Relaxed structures: InSbTe3

A uniaxial stress strained a sheet of InSbTe3 along a shortest lattice vector. Positive strain is tensile. The atoms and the rest of the lattice relaxed, so that the only stress is the imposed one.

A sheet of InSbTe3, relaxed in PBE (VASP):
5
Lattice="4.3202 0 0 -2.1601 3.7414 0 0 0 20.1058" pbc="T T F"
Te 2.16 1.247 6.488
In 0 2.494 7.973
Te 0 0 9.96
Sb 2.16 1.247 11.938
Te 0 2.494 13.629

A sheet of InSbTe3, -2% uniaxial strain along a shortest lattice vector, relaxed in PBE (VASP) (doubtful: the cells may differ in a second way, such as a distortion that only some of them made, so their differences needn't come from the stated change):
5
Lattice="4.2334 0 0 -2.1167 3.8398 0 0 0 20.1058" pbc="T T F"
Te 2.117 1.54 6.442
In 0 2.906 7.907
Te 2.117 3.564 10.003
Sb 2.117 1.162 11.971
Te 0 2.346 13.665

A sheet of InSbTe3, -1% uniaxial strain along a shortest lattice vector, relaxed in PBE (VASP) (doubtful: the cells may differ in a second way, such as a distortion that only some of them made, so their differences needn't come from the stated change):
5
Lattice="4.2766 0 0 -2.1383 3.8236 0 0 0 20.1058" pbc="T T F"
Te 2.138 1.528 6.458
In 0 2.874 7.92
Te 2.138 3.575 10.001
Sb 2.138 1.16 11.961
Te 0 2.334 13.648

A sheet of InSbTe3, +1% uniaxial strain along a shortest lattice vector, relaxed in PBE (VASP):
5
Lattice="4.363 0 0 -2.1815 3.7233 0 0 0 20.1058" pbc="T T F"
Te 2.181 1.143 6.487
In 0 2.375 7.962
Te 0 0.09 9.97
Sb 2.181 1.273 11.94
Te 0 2.565 13.628

A sheet of InSbTe3, +2% uniaxial strain along a shortest lattice vector, relaxed in PBE (VASP):
5
Lattice="4.4062 0 0 -2.2031 3.7153 0 0 0 20.1058" pbc="T T F"
Te 2.203 1.093 6.49
In 0 2.319 7.951
Te 0 0.133 9.984
Sb 2.203 1.29 11.941
Te 0 2.596 13.622

A sheet of InSbTe3, +2% uniaxial strain along a shortest lattice vector, other dimensions held, relaxed in PBE (VASP):
5
Lattice="4.4062 0 0 -2.2031 3.7411 0 0 0 20.1058" pbc="T T F"
Te 2.203 1.076 6.498
In 0 2.317 7.952
Te 0 0.143 9.988
Sb 2.203 1.309 11.938
Te 0 2.637 13.612
